Relaxed structures: TiAlN2

The Al and Ti atoms of TiAlN2 were arranged in different patterns on the sites that they share. All patterns used one cell of 16 atoms with 8 of these sites, and the atoms and the lattice relaxed.

TiAlN2 (P3m1), relaxed in r2SCAN (VASP):
{"group": "P3m1", "cell": {"a": 3.163, "c": 5.247}, "sites": [["Al", "1b", "1/3", "2/3", 0.9996], ["N", "1a", 0, 0, 0.1037], ["N", "1b", "1/3", "2/3", 0.6356], ["Ti", "1a", 0, 0, 0.4975]]}

TiAlN2 (Pmma), relaxed in r2SCAN (VASP):
{"group": "Pmma", "cell": {"a": 4.175, "b": 3.399, "c": 5.947}, "sites": [["Al", "2e", 0.25, 0, 0.3398], ["N", "2e", 0.25, 0, 0.6593], ["N", "2f", 0.25, 0.5, 0.1926], ["Ti", "2f", 0.25, 0.5, 0.839]]}

TiAlN2 (Pmma), relaxed in PBEsol (VASP):
{"group": "Pmma", "cell": {"a": 4.159, "b": 3.391, "c": 5.932}, "sites": [["Al", "2e", 0.25, 0, 0.3382], ["N", "2e", 0.25, 0, 0.6599], ["N", "2f", 0.25, 0.5, 0.1894], ["Ti", "2f", 0.25, 0.5, 0.8395]]}

TiAlN2 (Cm), relaxed in PBEsol (VASP):
{"group": "Cm", "cell": {"a": 8.343, "b": 6.786, "c": 7.199, "beta": 124.97}, "sites": [["Al", "2a", 0.3932, 0.5, 0.8378], ["Al", "2a", 0.4729, 0.5, 0.5024], ["Al", "4b", 0.2231, 0.2507, 0.9976], ["N", "2a", 0.1413, 0, 0.8373], ["N", "2a", 0.1471, 0.5, 0.8395], ["N", "2a", 0.2174, 0, 0.5043], ["N", "2a", 0.2432, 0.5, 0.5242], ["N", "4b", 0.3837, 0.2611, 0.3222], ["N", "4b", 0.4693, 0.2596, 0.9908], ["Ti", "2a", 0.3951, 0, 0.8372], ["Ti", "2a", 0.4662, 0, 0.4915], ["Ti", "4b", 0.1403, 0.256, 0.3356]]}

TiAlN2 (Pmmn), relaxed in r2SCAN (VASP):
{"group": "Pmmn", "origin": 2, "cell": {"a": 3.346, "b": 4.168, "c": 6.026}, "sites": [["Al", "2a", 0.25, 0.25, 0.4239], ["N", "2a", 0.25, 0.25, 0.1058], ["N", "2b", 0.25, 0.75, 0.4253], ["Ti", "2b", 0.25, 0.75, 0.0786]]}

TiAlN2 (Pmmn), relaxed in PBEsol (VASP):
{"group": "Pmmn", "origin": 2, "cell": {"a": 3.337, "b": 4.148, "c": 6.023}, "sites": [["Al", "2a", 0.25, 0.25, 0.4226], ["N", "2a", 0.25, 0.25, 0.1037], ["N", "2b", 0.25, 0.75, 0.4234], ["Ti", "2b", 0.25, 0.75, 0.0785]]}
